ZrNbSiC (P-6m2)

ZrNbSiC was built from ZrNbAlC (P-6m2) by replacing Al by Si.

Our DFT code relaxed the cell in r2SCAN, with our DFT code's soft PAW datasets, plane waves to 500 eV, Gaussian smearing of 0.1 eV. A copy was also relaxed with the hybrid HSE06 (our DFT code).

Computing times, on virtual CPUs of a shared AMD EPYC server
Method | k-points | One run
r2SCAN (our DFT code) | 13×13×3 | 44 s on 1 CPU
r2SCAN+SOC (our DFT code) | 13×13×3 | 93 s on 1 CPU
r2SCAN-L (VASP) | 13×13×3 | not given
HISS (our DFT code) | 11×11×3 | 64 s on 4 CPUs
HSE06 (our DFT code) | 11×11×3 | 64 s on 4 CPUs
PBEsol+DMFT (w2dynamics) | 16×16×4 | not given
One run is the wall time to compute the 8-atom cell from scratch, at fixed geometry with those k-points, plus any analysis of its bands, orbitals and charges, which differs between methods. DMFT's k-points and times are for primitive cells, which can have fewer atoms, and one run covers its bands and all the iterations of its loop.

The formation energy's elemental references include diamond-cubic C. The resistivity is only the part that phonons cause in a perfect, ordered crystal, by the Boltzmann equation with harmonic phonons and no thermal expansion. In tests, half of 74 compounds measured 1.1 to 2 times r2SCAN's value, or 1.2 to 2.1 times PBEsol's, in part from their defects. A quarter measured more, carbides often several times as much, and a few about a third less than was computed. The mean over directions is the inverse of the mean conductivity, and is near a polycrystal's value. HSE06 tends to make a metal's bands too wide and its moments too large, so a GGA is often nearer to measurement.

data_ZrNbSiC
_symmetry_space_group_name_H-M 'P-6m2'
_symmetry_Int_Tables_number 187
_cell_length_a 3.266
_cell_length_b 3.266
_cell_length_c 12.961
_cell_angle_alpha 90
_cell_angle_beta 90
_cell_angle_gamma 120
loop_
_atom_site_label
_atom_site_fract_x
_atom_site_fract_y
_atom_site_fract_z
C1 0.3333 0.6667 0.2366
Si1 0.6667 0.3333 0
Si2 0 0 0.5
Zr1 0.6667 0.3333 0.3375
Nb1 0 0 0.1437

Method | Formation energy (eV/atom) | Volume per atom (Å³) | Resistivity from phonons at 300 K (mean over directions), in μΩ cm
r2SCAN | −0.747 | 14.97 | 47.0
HSE06 | −0.777 | 14.74 | n/a

It has no band gap in r2SCAN, and the states at the Fermi level are mainly Nb d and Zr d. It has none in HISS or HSE06 either. Dynamical mean-field theory (PBEsol+DMFT in w2dynamics; U = 3 eV and J = 0.48 eV on Nb d) describes the paramagnet at 600 K. Such results depend on U and J. The paramagnet is a Fermi liquid. It has a mass enhancement of 1.0 and no large unscreened d moment.

At 0 K, r2SCAN finds no imaginary vibration in a supercell of 400 atoms, though the machine-learned potential PET-MAD-S 1.6 finds it unstable, with imaginary vibration in a supercell of 32 atoms (down to 158i cm⁻¹).